Relaxed structures: AuSn3Sb2

One point defect at a time was put into AuSn3Sb2: Sb vacancy; Au vacancy. The perfect cell has 30 atoms. Its lattice was held, and the atoms relaxed.

AuSn3Sb2 (I4/mmm), relaxed in r2SCAN:
{"group": "I4/mmm", "cell": {"a": 4.241, "c": 17.944}, "sites": [["Au", "2a", 0, 0, 0], ["Sb", "4e", 0, 0, 0.3285], ["Sn", "2b", 0, 0, 0.5], ["Sn", "4e", 0, 0, 0.1553]]}

AuSn3Sb2 (I4/mmm), relaxed in PBEsol:
{"group": "I4/mmm", "cell": {"a": 4.191, "c": 17.902}, "sites": [["Au", "2a", 0, 0, 0], ["Sb", "4e", 0, 0, 0.3267], ["Sn", "2b", 0, 0, 0.5], ["Sn", "4e", 0, 0, 0.1534]]}

A neutral Sb vacancy in AuSn3Sb2 (I4/mmm), 30-atom cell, relaxed in r2SCAN:
{"group": "I4", "cell": {"a": 9.482, "c": 17.944}, "sites": [["Au", "2a", 0, 0, 0.6057], ["Au", "8c", 0.0991, 0.7062, 0.0993], ["Sb", "2a", 0, 0, 0.9306], ["Sb", "8c", 0.0909, 0.6959, 0.7709], ["Sb", "8c", 0.0999, 0.7072, 0.4254], ["Sn", "2a", 0, 0, 0.0969], ["Sn", "2a", 0, 0, 0.4561], ["Sn", "2a", 0, 0, 0.7584], ["Sn", "8c", 0.091, 0.6985, 0.6004], ["Sn", "8c", 0.0991, 0.6979, 0.9438], ["Sn", "8c", 0.101, 0.7019, 0.2546]]}

A neutral Sb vacancy in AuSn3Sb2 (I4/mmm), 30-atom cell, relaxed in PBEsol:
{"group": "I4", "cell": {"a": 9.372, "c": 17.902}, "sites": [["Au", "2a", 0, 0, 0.4098], ["Au", "8c", 0.1009, 0.7016, 0.8989], ["Sb", "2a", 0, 0, 0.732], ["Sb", "8c", 0.0755, 0.6869, 0.5703], ["Sb", "8c", 0.1018, 0.7099, 0.2228], ["Sn", "2a", 0, 0, 0.2605], ["Sn", "2a", 0, 0, 0.5626], ["Sn", "2a", 0, 0, 0.9015], ["Sn", "8c", 0.0966, 0.6955, 0.7443], ["Sn", "8c", 0.0977, 0.6984, 0.4002], ["Sn", "8c", 0.0996, 0.7365, 0.0532]]}

A neutral Au vacancy in AuSn3Sb2 (I4/mmm), 30-atom cell, relaxed in r2SCAN:
{"group": "I4/m", "cell": {"a": 9.482, "c": 17.944}, "sites": [["Au", "8h", 0.1164, 0.7046, 0.5], ["Sb", "4e", 0, 0, 0.329], ["Sb", "16i", 0.0955, 0.7117, 0.1699], ["Sn", "2b", 0, 0, 0.5], ["Sn", "4e", 0, 0, 0.1058], ["Sn", "8h", 0.1091, 0.6629, 0], ["Sn", "16i", 0.0944, 0.6992, 0.3427]]}

A neutral Au vacancy in AuSn3Sb2 (I4/mmm), 30-atom cell, relaxed in PBEsol:
{"group": "I4/m", "cell": {"a": 9.372, "c": 17.902}, "sites": [["Au", "8h", 0.117, 0.7027, 0.5], ["Sb", "4e", 0, 0, 0.3236], ["Sb", "16i", 0.0956, 0.7191, 0.1719], ["Sn", "2b", 0, 0, 0.5], ["Sn", "4e", 0, 0, 0.0942], ["Sn", "8h", 0.1068, 0.6677, 0], ["Sn", "16i", 0.0891, 0.6968, 0.3456]]}
